Trigonal Co2Ni2Ag from first principles

This crystal was built from Co2Ni2Cu (R-3m; itself made from Co by substitution) by replacing Cu by Ag.

Structure relaxed by PBEsol in a DFT program. Also run on that structure: r2SCAN. Relaxed separately: the machine-learned potential PET-OMat-S.

Computing times, on virtual CPUs of a shared Intel Xeon (Granite Rapids) server
Method | k-points | One run
PBEsol | 18×18×18 | 1.9 min on 8 CPUs
r2SCAN | 18×18×18 | 96 s on 12 CPUs
PET-OMat-S | n/a | under 1 s on 1 CPU
One run is the wall time to compute the 5-atom cell from scratch, at fixed geometry with those k-points, plus any analysis of its bands, orbitals and charges, which differs between methods.

The density of states is a broadened average over interpolated bands, and can be 20% or more from the value at the Fermi level itself. Bulk Co2Ni2Ag was computed with parallel spins. At its relaxed geometry under PBEsol, the lower of two antiparallel starts ends within 15 meV per magnetic atom, so the true order is left open.

Formation energy (eV/atom): PBEsol gives 0.233, PET-OMat-S gives 0.219
Spin moment per atom (μB): PBEsol gives 0.92, r2SCAN gives 1.02
Volume per atom (Å³): PBEsol gives 11.79, PET-OMat-S gives 12.32
Bulk modulus (GPa): PET-OMat-S gives 163
Density of states at E_F (states/eV per atom): PBEsol gives 1.22, r2SCAN gives 1.00

It has no band gap in PBEsol, and the states at the Fermi level are mainly Co d and Ni d.

At 0 K, PET-OMat-S finds no imaginary vibration in a supercell of 80 atoms. In PBEsol it is unstable against its elements.

data_Co2Ni2Ag
_symmetry_space_group_name_H-M 'R-3m'
_symmetry_Int_Tables_number 166
_cell_length_a 2.555
_cell_length_b 2.555
_cell_length_c 31.288
_cell_angle_alpha 90
_cell_angle_beta 90
_cell_angle_gamma 120
loop_
_atom_site_label
_atom_site_fract_x
_atom_site_fract_y
_atom_site_fract_z
Co1 0 0 0.4071
Ni1 0 0 0.1985
Ag1 0 0 0